Relaxed structures: InSb

In InSb, every Sb atom was replaced by P, As or Bi. Each began in the structure of InSb, and the atoms and the lattice relaxed within its symmetry.

InSb (C2/m), unstable to distortion according to a learned potential, relaxed in TPSS (VASP):
{"group": "C2/m", "cell": {"a": 5.04, "b": 3.979, "c": 5.397, "beta": 94.43}, "sites": [["In", "2a", 0, 0, 0], ["Sb", "2d", 0, 0.5, 0.5]]}

InSb (C2/m), unstable to distortion according to a learned potential, relaxed in LDA (CP2K):
{"group": "C2/m", "cell": {"a": 4.968, "b": 3.938, "c": 5.342, "beta": 95.7}, "sites": [["In", "2a", 0, 0, 0], ["Sb", "2d", 0, 0.5, 0.5]]}

InAs (C2/m), unstable to distortion according to a learned potential, relaxed in PBEsol (VASP):
{"group": "C2/m", "cell": {"a": 4.687, "b": 3.696, "c": 5.08, "beta": 95.39}, "sites": [["As", "2d", 0, 0.5, 0.5], ["In", "2a", 0, 0, 0]]}

InAs (C2/m), unstable to distortion according to a learned potential, relaxed in TPSS (VASP):
{"group": "C2/m", "cell": {"a": 4.751, "b": 3.742, "c": 5.095, "beta": 94.63}, "sites": [["As", "2d", 0, 0.5, 0.5], ["In", "2a", 0, 0, 0]]}

InAs (C2/m), unstable to distortion according to a learned potential, relaxed in LDA (CP2K):
{"group": "C2/m", "cell": {"a": 4.639, "b": 3.681, "c": 5.045, "beta": 96.08}, "sites": [["As", "2d", 0, 0.5, 0.5], ["In", "2a", 0, 0, 0]]}

InBi (started in P4/mmm), unstable to distortion according to a learned potential, relaxed in TPSS (VASP):
{"group": "C2/m", "cell": {"a": 4.841, "b": 4.844, "c": 5.009, "beta": 90.04}, "sites": [["Bi", "2d", 0, 0.5, 0.5], ["In", "2a", 0, 0, 0]]}

InBi (started in P4/mmm), unstable to distortion according to a learned potential, relaxed in LDA (CP2K):
{"group": "C2/m", "cell": {"a": 4.821, "b": 4.821, "c": 4.833, "beta": 90.02}, "sites": [["Bi", "2d", 0, 0.5, 0.5], ["In", "2a", 0, 0, 0]]}

InBi (C2/m), held on the lattice of InSb, relaxed in PBEsol (VASP):
{"group": "C2/m", "cell": {"a": 4.992, "b": 3.942, "c": 5.367, "beta": 95.34}, "sites": [["Bi", "2d", 0, 0.5, 0.5], ["In", "2a", 0, 0, 0]]}

InBi (C2/m), held on the lattice of InSb, relaxed in TPSS (VASP):
{"group": "C2/m", "cell": {"a": 5.04, "b": 3.977, "c": 5.398, "beta": 94.44}, "sites": [["Bi", "2d", 0, 0.5, 0.5], ["In", "2a", 0, 0, 0]]}

InBi (C2/m), held on the lattice of InSb, relaxed in LDA (CP2K):
{"group": "C2/m", "cell": {"a": 4.969, "b": 3.937, "c": 5.343, "beta": 95.7}, "sites": [["Bi", "2d", 0, 0.5, 0.5], ["In", "2a", 0, 0, 0]]}
